Relaxed structures: Ga3AlAs4

One point defect at a time was put into Ga3AlAs4: As vacancy (site 1 of 4); Al-on-As antisite (site 4 of 4). The perfect cell has 32 atoms. Its lattice was held, and the atoms relaxed.

A neutral As vacancy (site 1 of 4) in Ga3AlAs4 (P3m1), 32-atom cell, spin-polarized, relaxed in PBE (GPAW):
{"group": "P3m1", "cell": {"a": 8.124, "c": 13.371}, "sites": [["Al", "1c", "2/3", "1/3", 0.7491], ["Al", "3d", 0.1682, 0.3364, 0.7572], ["As", "1a", 0, 0, 0.3145], ["As", "1c", "2/3", "1/3", 0.0651], ["As", "1c", "2/3", "1/3", 0.5628], ["As", "3d", 0.0028, 0.5014, 0.3122], ["As", "3d", 0.1592, 0.3185, 0.0565], ["As", "3d", 0.1657, 0.3315, 0.5695], ["As", "3d", 0.5022, 0.0044, 0.8167], ["Ga", "1a", 0, 0, 0.5018], ["Ga", "1a", 0, 0, 0.9549], ["Ga", "1c", "2/3", "1/3", 0.2522], ["Ga", "3d", 0.0021, 0.501, 0.5015], ["Ga", "3d", 0.0036, 0.5018, 0.0055], ["Ga", "3d", 0.1649, 0.3298, 0.2462]]}

A neutral Al-on-As antisite (site 4 of 4) in Ga3AlAs4 (P3m1), 32-atom cell, relaxed in PBE (GPAW):
{"group": "P3m1", "cell": {"a": 8.124, "c": 13.371}, "sites": [["Al", "1c", "2/3", "1/3", 0.0685], ["Al", "1c", "2/3", "1/3", 0.7498], ["Al", "3d", 0.1652, 0.3304, 0.7491], ["As", "1a", 0, 0, 0.3111], ["As", "1a", 0, 0, 0.8139], ["As", "1c", "2/3", "1/3", 0.5638], ["As", "3d", 0.0001, 0.5, 0.3164], ["As", "3d", 0.003, 0.5015, 0.8085], ["As", "3d", 0.1653, 0.3305, 0.5641], ["As", "3d", 0.1674, 0.3349, 0.0635], ["Ga", "1a", 0, 0, 0.0014], ["Ga", "1a", 0, 0, 0.4978], ["Ga", "1c", "2/3", "1/3", 0.2524], ["Ga", "3d", 0.0018, 0.5009, 0.994], ["Ga", "3d", 0.002, 0.501, 0.5023], ["Ga", "3d", 0.1681, 0.3362, 0.2519]]}
